Crystal record: MnRh5Cu2 (I4/mmm)

The starting structure is a calculated one from the Alexandria database (agm005900269).

We optimised the atoms and lattice with plane-wave r2SCAN in our DFT code, keeping the symmetry. For comparison we relaxed it with the hybrid HSE06 (our DFT code) and PBEsol (our DFT code).

Computing times, on virtual CPUs of a shared Intel Xeon server
Method | k-points | One run
r2SCAN (our DFT code) | 10×10×10 | 2.4 min on 2 CPUs
r2SCAN (GPAW) | 10×10×10 | not given
PBEsol (our DFT code) | 10×10×10 | 2.4 min on 1 CPU
r2SCAN+rVV10 (our DFT code) | 10×10×10 | 84 s on 2 CPUs
HSEsol (our DFT code) | 8×8×8 | 74 s on 16 CPUs
HSE06 (our DFT code) | 8×8×8 | 92 s on 16 CPUs
PBEsol+DMFT (w2dynamics) | 10×10×10 | not given
One run is the wall time to compute the 8-atom cell from scratch, at fixed geometry with those k-points, plus any analysis of its bands, orbitals and charges, which differs between methods. DMFT's k-points and times are for primitive cells, which can have fewer atoms, and one run covers its bands and all the iterations of its loop.

r2SCAN tends to overstate a metal's moments. The formation energy's elemental references include antiferromagnetic fcc Mn. HSE06 tends to make a metal's bands too wide and its moments too large, so a GGA is often nearer to measurement. The density of states is a broadened average over interpolated bands, and can be 20% or more from the value at the Fermi level itself. Bulk MnRh5Cu2 was computed with parallel spins. At its relaxed geometry under PBEsol, the lower of two antiparallel starts ends within 15 meV per magnetic atom, so the true order is left open. That test may not hold for r2SCAN, which finds much larger moments. The k-mesh alone can make changes of about 3% in the density of states, so its trend here is hardly resolved.

Tetragonal, I4/mmm (No. 139), with a = 3.799 Å, c = 14.658 Å
Mn 2a (0, 0, 0)
Cu 4e (0, 0, 0.2496)
Rh 2b (0, 0, 1/2), 8g (0, 1/2, 0.1268)

Formation energy (eV/atom): r2SCAN gives −0.063, HSE06 gives −0.071, PBEsol gives −0.012
Spin moment per atom (μB): r2SCAN gives 0.32, HSE06 gives 0.40, PBEsol gives 0.22
Volume per atom (Å³): r2SCAN gives 13.22, HSE06 gives 13.38, PBEsol gives 12.80
Bulk modulus (GPa): PBEsol gives 234
Density of states at E_F (states/eV per atom): r2SCAN gives 1.10, HSE06 gives 0.63, PBEsol gives 0.97
Shear modulus (GPa): PBEsol gives 120

It has no band gap in r2SCAN, and the states at the Fermi level are mainly Rh d. It has none in HSEsol or HSE06 either. The machine-learned potential PET-OMat-S disagrees on the bulk modulus, giving 170 GPa. Dynamical mean-field theory (PBEsol+DMFT in w2dynamics; U = 6 eV and J = 0.76 eV on Mn d; U = 4.5 eV and J = 0.67 eV on Rh d) describes the paramagnet at 600 K. Such results depend on U and J. The paramagnet is a metal whose carriers scatter off the localised d electrons of Mn, so no mass enhancement is given. It has unscreened d moments of up to 3.2 μB.

At 0 K, PBEsol finds no imaginary vibration at the zone centre.